Relaxed structures: CaHfSiO5

In CaHfSiO5, every Ca atom was replaced by Cd or Pb. Each began in the structure of CaHfSiO5, and the atoms and the lattice relaxed within its symmetry.

CaHfSiO5 (C2/c), relaxed in HSE06 (VASP):
{"group": "C2/c", "cell": {"a": 6.767, "b": 8.885, "c": 7.378, "beta": 113.76}, "sites": [["Ca", "4e", 0, 0.3328, 0.75], ["Hf", "4a", 0, 0, 0], ["O", "4e", 0, 0.0843, 0.75], ["O", "8f", 0.1023, 0.2144, 0.1277], ["O", "8f", 0.1774, 0.4354, 0.4041], ["Si", "4e", 0, 0.3209, 0.25]]}

CaHfSiO5 (C2/c), relaxed in PBEsol (VASP):
{"group": "C2/c", "cell": {"a": 6.717, "b": 8.882, "c": 7.352, "beta": 113.51}, "sites": [["Ca", "4e", 0, 0.3338, 0.75], ["Hf", "4a", 0, 0, 0], ["O", "4e", 0, 0.0864, 0.75], ["O", "8f", 0.1069, 0.2133, 0.1288], ["O", "8f", 0.1765, 0.4355, 0.4082], ["Si", "4e", 0, 0.3203, 0.25]]}

CdHfSiO5 (C2/c), unstable to distortion according to a learned potential, relaxed in PBEsol (VASP):
{"group": "C2/c", "cell": {"a": 6.83, "b": 8.701, "c": 7.482, "beta": 114.54}, "sites": [["Cd", "4e", 0, 0.3335, 0.75], ["Hf", "4a", 0, 0, 0], ["O", "4e", 0, 0.0887, 0.75], ["O", "8f", 0.1015, 0.2147, 0.1306], ["O", "8f", 0.1773, 0.4426, 0.4046], ["Si", "4e", 0, 0.3239, 0.25]]}

CdHfSiO5 (C2/c), unstable to distortion according to a learned potential, relaxed in r2SCAN (VASP):
{"group": "C2/c", "cell": {"a": 6.81, "b": 8.729, "c": 7.459, "beta": 114.36}, "sites": [["Cd", "4e", 0, 0.3338, 0.75], ["Hf", "4a", 0, 0, 0], ["O", "4e", 0, 0.0883, 0.75], ["O", "8f", 0.1021, 0.2146, 0.1314], ["O", "8f", 0.1767, 0.4406, 0.4045], ["Si", "4e", 0, 0.3232, 0.25]]}

PbHfSiO5 (C2/c), relaxed in PBEsol (VASP):
{"group": "C2/c", "cell": {"a": 6.917, "b": 9.18, "c": 7.491, "beta": 114.62}, "sites": [["Hf", "4a", 0, 0, 0], ["O", "4e", 0, 0.0751, 0.75], ["O", "8f", 0.0919, 0.2112, 0.1217], ["O", "8f", 0.1882, 0.4233, 0.4013], ["Pb", "4e", 0, 0.3263, 0.75], ["Si", "4e", 0, 0.3168, 0.25]]}

PbHfSiO5 (C2/c), held on the lattice of CaHfSiO5, relaxed in HSE06 (VASP):
{"group": "C2/c", "cell": {"a": 6.768, "b": 8.885, "c": 7.378, "beta": 113.76}, "sites": [["Hf", "4a", 0, 0, 0], ["O", "4e", 0, 0.0766, 0.75], ["O", "8f", 0.0988, 0.2121, 0.1237], ["O", "8f", 0.1861, 0.421, 0.4082], ["Pb", "4e", 0, 0.331, 0.75], ["Si", "4e", 0, 0.316, 0.25]]}

PbHfSiO5 (C2/c), held on the lattice of CaHfSiO5, relaxed in PBEsol (VASP):
{"group": "C2/c", "cell": {"a": 6.717, "b": 8.882, "c": 7.352, "beta": 113.51}, "sites": [["Hf", "4a", 0, 0, 0], ["O", "4e", 0, 0.078, 0.75], ["O", "8f", 0.1017, 0.2119, 0.1233], ["O", "8f", 0.1854, 0.4211, 0.413], ["Pb", "4e", 0, 0.3327, 0.75], ["Si", "4e", 0, 0.3159, 0.25]]}

PbHfSiO5 (C2/c), held on the lattice of CaHfSiO5, relaxed in r2SCAN (VASP):
{"group": "C2/c", "cell": {"a": 6.731, "b": 8.904, "c": 7.352, "beta": 113.52}, "sites": [["Hf", "4a", 0, 0, 0], ["O", "4e", 0, 0.0776, 0.75], ["O", "8f", 0.1004, 0.2117, 0.124], ["O", "8f", 0.1853, 0.42, 0.411], ["Pb", "4e", 0, 0.3323, 0.75], ["Si", "4e", 0, 0.3156, 0.25]]}
